Relaxed structures: GaPb3

One point defect at a time was put into GaPb3: Ga vacancy; Pb-on-Ga antisite; Ga interstitial. The perfect cell has 24 atoms. Its lattice was held, and the atoms relaxed.

GaPb3 (P63/mmc), relaxed in PBE (Quantum ESPRESSO):
{"group": "P6_3/mmc", "cell": {"a": 6.843, "c": 5.784}, "sites": [["Ga", "2d", "1/3", "2/3", 0.75], ["Pb", "6h", 0.1684, 0.3368, 0.25]]}

A neutral Ga vacancy in GaPb3 (P63/mmc), 24-atom cell, relaxed in PBE (Quantum ESPRESSO):
{"group": "R32", "cell": {"a": 11.852, "c": 17.352}, "sites": [["Ga", "6c", 0, 0, 0.3298], ["Ga", "9e", 0, 0.666, 0.5], ["Pb", "9d", 0, 0.5014, 0], ["Pb", "9e", 0, 0.1643, 0.5], ["Pb", "18f", 0.0014, 0.1657, 0.165], ["Pb", "18f", 0.0047, 0.5034, 0.3358]]}

A neutral Pb-on-Ga antisite in GaPb3 (P63/mmc), 24-atom cell, relaxed in PBE (Quantum ESPRESSO):
{"group": "R32", "cell": {"a": 11.852, "c": 17.352}, "sites": [["Ga", "6c", 0, 0, 0.3331], ["Ga", "9e", 0, 0.6669, 0.5], ["Pb", "3a", 0, 0, 0], ["Pb", "9d", 0, 0.5012, 0], ["Pb", "9e", 0, 0.1647, 0.5], ["Pb", "18f", 0.0006, 0.1664, 0.8304], ["Pb", "18f", 0.0059, 0.5051, 0.3324]]}
